Sc3NiBC3 (Cm)

Sc3NiBC3 was modelled from Sc3CoBC3 (Cm; itself made from Sc3CoC4 by substitution) by replacing Co by Ni.

How was it computed?
Structure relaxed by PBE in the program VASP. Relaxed separately: the machine-learned potential SevenNet-0.

Computing times, on virtual CPUs of a shared server
Method | k-points | One run
PBE (VASP) | 11×9×11 | 2.5 min on 8 CPUs
r2SCAN (VASP) | 11×9×11 | 5.9 min on 16 CPUs
SevenNet-0 | n/a | under 1 s on 1 CPU
One run is the wall time to compute the 8-atom cell from scratch, at fixed geometry with those k-points, plus any analysis of its bands, orbitals and charges, which differs between methods.

The density of states is a broadened average over interpolated bands, and can be 20% or more from the value at the Fermi level itself. The properties listed below are for a state with no moment on Ni. The formation energy's elemental references include diamond-cubic C.

Where are the atoms?
data_Sc3NiBC3
_symmetry_space_group_name_H-M 'Cm'
_symmetry_Int_Tables_number 8
_cell_length_a 12.991
_cell_length_b 3.403
_cell_length_c 4.485
_cell_angle_alpha 90
_cell_angle_beta 109.63
_cell_angle_gamma 90
loop_
_atom_site_label
_atom_site_fract_x
_atom_site_fract_y
_atom_site_fract_z
B1 0.625 0 0.7851
C1 0.6227 0 0.4468
C2 0.3753 0 0.5405
C3 0.3734 0 0.2175
Sc1 0.9969 0 0.4872
Sc2 0.8154 0 0.8187
Sc3 0.1901 0 0.2095
Ni1 0.5012 0 0.9947

What does the calculation predict?
Method | Formation energy (eV/atom) | Volume per atom (Å³) | Bulk modulus (GPa) | Density of states at E_F (states/eV per atom)
PBE | −0.475 | 11.67 | n/a | 0.39
SevenNet-0 | −0.545 | 11.60 | 148 | n/a

It has no band gap in PBE.

What is known of its stability?
At 0 K, SevenNet-0 finds no imaginary vibration in a supercell of 32 atoms.